Relaxed structures: ZrTiPt2Si2

Films of ZrTiPt2Si2 with (100) faces were cut to different thicknesses. Each has the bulk's composition, and bare surfaces. Indices refer to the conventional cell of the ordered crystal (Pmn21). The in-plane lattice was held at the bulk's, and all atoms relaxed.

The (100) surface of ZrTiPt2Si2 (Pmn21), 3.9 Å film, relaxed in PBE (VASP):
12
Lattice="6.5209 0 0 0 7.5046 0 0 0 14.9373" pbc="T T F"
Si 6.393 6.596 6.185
Si 3.095 4.512 6.348
Pt 3.902 6.948 6.532
Zr 1.472 1.416 6.695
Pt 0.584 4.26 6.728
Ti 4.735 2.533 7.015
Ti 1.786 6.285 7.923
Pt 5.937 0.508 8.209
Zr 5.049 5.168 8.243
Pt 2.619 3.196 8.405
Si 3.426 0.76 8.589
Si 0.128 2.844 8.753

The (100) surface of ZrTiPt2Si2 (Pmn21), 5.8 Å film, relaxed in PBE (VASP):
18
Lattice="6.5209 0 0 0 7.5046 0 0 0 16.8745" pbc="T T F"
Si 6.401 6.518 6.348
Si 3.103 4.724 6.364
Zr 1.48 1.19 6.587
Pt 0.69 4.218 6.596
Pt 3.945 7.04 6.552
Ti 4.69 2.615 6.775
Pt 5.957 0.525 8.437
Si 3.443 0.831 8.437
Si 0.149 2.855 8.437
Pt 2.684 3.201 8.437
Zr 4.988 5.14 8.437
Ti 1.715 6.129 8.437
Ti 4.69 2.615 10.099
Zr 1.48 1.19 10.288
Pt 0.69 4.218 10.279
Pt 3.945 7.04 10.323
Si 3.103 4.724 10.51
Si 6.401 6.518 10.526

The (100) surface of ZrTiPt2Si2 (Pmn21), 7.7 Å film, relaxed in PBE (VASP):
24
Lattice="6.5209 0 0 0 7.5046 0 0 0 18.8118" pbc="T T F"
Si 3.106 4.766 6.328
Si 6.396 6.477 6.315
Pt 3.963 7.054 6.55
Zr 1.423 1.169 6.599
Pt 0.72 4.204 6.611
Ti 4.623 2.635 6.775
Si 3.418 0.861 8.442
Zr 5.012 5.111 8.397
Ti 1.76 6.167 8.386
Pt 5.926 0.512 8.457
Si 0.082 2.848 8.46
Pt 2.672 3.223 8.45
Zr 1.509 1.359 10.415
Ti 4.761 2.414 10.426
Pt 0.595 4.265 10.355
Si 3.103 4.613 10.37
Si 6.439 6.601 10.351
Pt 3.849 6.975 10.361
Ti 1.898 6.388 12.037
Pt 5.801 0.451 12.201
Zr 5.098 4.921 12.212
Pt 2.558 3.302 12.262
Si 3.415 1.014 12.484
Si 0.125 2.725 12.497
